Crystal record: Lu2Sc2S4BrCl3 (Fmm2)

Lu2Sc2S4BrCl3 was built from LuScS2Br2 (Pmm2) by replacing 75% of the Br by Cl in an ordered pattern.

Method
r2SCAN+D3(BJ): meta-GGA DFT (our DFT code), gave the structure
HSE06+D3: hybrid DFT (VASP), relaxed for itself
rVV10: plane-wave DFT (our DFT code), relaxed for itself

Computing times, on virtual CPUs of a shared AMD EPYC server
Method | k-points | One run
r2SCAN+D3(BJ) (our DFT code) | 4×4×4 | 75 s on 1 CPU
rVV10 (our DFT code) | 4×4×4 | 35 s on 1 CPU
r2SCAN (VASP) | 4×4×4 | not given
SCAN+rVV10 (VASP) | 4×4×4 | not given
HSE06+D3 (VASP) | 2×2×2 | not given
r2SCANh (our DFT code) | 2×2×2 | 47 s on 1 CPU
One run is the wall time to compute the 12-atom cell from scratch, at fixed geometry with those k-points, plus any analysis of its bands, orbitals and charges, which differs between methods. Semilocal runs correct the energies, forces and stresses of HSE06+D3 (VASP) for a coarse k-mesh, and a single run's time leaves them out.

The formation energy's elemental references include the Br2 molecule and the S8 molecule. HSE06+D3 (VASP): In tests on layered crystals, this functional mostly had a layer's own lattice within 1%, but put the layers 2 to 3% too far apart. The HSE06+D3 k-mesh is coarse, which can put its gap about 0.1 eV off.

Structure
data_Lu2Sc2S4BrCl3
_symmetry_space_group_name_H-M 'Fmm2'
_symmetry_Int_Tables_number 42
_cell_length_a 7.562
_cell_length_b 10.35
_cell_length_c 15.212
_cell_angle_alpha 90
_cell_angle_beta 90
_cell_angle_gamma 90
loop_
_atom_site_label
_atom_site_fract_x
_atom_site_fract_y
_atom_site_fract_z
S1 0.25 0.25 0.2337
S2 0 0 0.1354
S3 0 0 0.6345
Sc1 0 0.2495 0.1171
Cl1 0.25 0.25 0.008
Cl2 0 0 0.8749
Br1 0 0 0.3859
Lu1 0.252 0 0.258

Stability
At 0 K, r2SCAN+D3(BJ) finds no imaginary vibration at the zone centre, though the machine-learned potential PET-OMAD-S+D3(BJ) finds almost no stiffness against one strain. Its r2SCAN+D3(BJ) energy of mixing from LuScS2Br2 and LuScS2Cl2 in the Pmm2 structure is +3 meV/atom.

Properties
Method | Band gap (eV) | Formation energy (eV/atom) | Volume per atom (Å³) | Bulk modulus (GPa)
r2SCAN+D3(BJ) | 2.46 | −2.412 | 24.80 | n/a
HSE06+D3 | 3.31 | n/a | 25.85 | n/a
rVV10 | 2.04 | −2.204 | 25.11 | 32

In r2SCAN+D3(BJ) the gap is indirect; the valence edge is mainly S p; the conduction edge is mainly Sc d. The machine-learned potential PET-OMAD-S+D3(BJ) disagrees on the volume per atom, giving 22.92 Å³.